Relaxed structures: WPtS3Te

In WPtS3Te, one W atom in 4 was replaced by Fe, In or Ta. All runs used one cell of 24 atoms, in which the atoms and the lattice relaxed.

WPtS3Te (P3m1), relaxed in rev-vdW-DF2 (VASP):
{"group": "P3m1", "cell": {"a": 3.384, "c": 12.352}, "sites": [["Pt", "1a", 0, 0, 0.236], ["S", "1a", 0, 0, 0.8914], ["S", "1c", "2/3", "1/3", 0.1228], ["S", "1c", "2/3", "1/3", 0.3592], ["Te", "1a", 0, 0, 0.6177], ["W", "1c", "2/3", "1/3", 0.7729]]}

Fe substituting for W in WPtS3Te (P3m1), 1 in 4, spin-polarized, relaxed in rev-vdW-DF2 (VASP):
{"group": "P3m1", "cell": {"a": 6.778, "c": 12.157}, "sites": [["Fe", "1a", 0, 0, 0.7658], ["Pt", "1c", "2/3", "1/3", 0.2397], ["Pt", "3d", 0.1678, 0.3355, 0.2419], ["S", "1a", 0, 0, 0.1246], ["S", "1a", 0, 0, 0.3628], ["S", "1c", "2/3", "1/3", 0.8932], ["S", "3d", 0.0058, 0.5029, 0.1225], ["S", "3d", 0.1595, 0.319, 0.8836], ["S", "3d", 0.5018, 0.0036, 0.3629], ["Te", "1c", "2/3", "1/3", 0.6168], ["Te", "3d", 0.165, 0.3301, 0.6145], ["W", "3d", 0.0007, 0.5004, 0.7737]]}

In substituting for W in WPtS3Te (P3m1), 1 in 4, relaxed in rev-vdW-DF2 (VASP):
{"group": "P3m1", "cell": {"a": 6.934, "c": 12.014}, "sites": [["In", "1a", 0, 0, 0.7957], ["Pt", "1c", "2/3", "1/3", 0.2385], ["Pt", "3d", 0.1663, 0.3326, 0.2369], ["S", "1a", 0, 0, 0.123], ["S", "1a", 0, 0, 0.357], ["S", "1c", "2/3", "1/3", 0.884], ["S", "3d", 0.0012, 0.5006, 0.359], ["S", "3d", 0.182, 0.364, 0.8981], ["S", "3d", 0.5006, 0.0013, 0.1241], ["Te", "1c", "2/3", "1/3", 0.6143], ["Te", "3d", 0.1712, 0.3423, 0.608], ["W", "3d", 0.0045, 0.5022, 0.7697]]}

Ta substituting for W in WPtS3Te (P3m1), 1 in 4, relaxed in rev-vdW-DF2 (VASP) (doubtful):
{"group": "P3m1", "cell": {"a": 6.826, "c": 12.187}, "sites": [["Pt", "1c", "2/3", "1/3", 0.2346], ["Pt", "3d", 0.1669, 0.3337, 0.2346], ["S", "1a", 0, 0, 0.1224], ["S", "1a", 0, 0, 0.3582], ["S", "1c", "2/3", "1/3", 0.8913], ["S", "3d", 0.1694, 0.3387, 0.894], ["S", "3d", 0.5002, 0.0004, 0.1216], ["S", "3d", 0.5003, 0.0006, 0.3579], ["Ta", "1a", 0, 0, 0.7766], ["Te", "1c", "2/3", "1/3", 0.6189], ["Te", "3d", 0.1681, 0.3362, 0.6166], ["W", "3d", 0.0014, 0.5007, 0.7746]]}
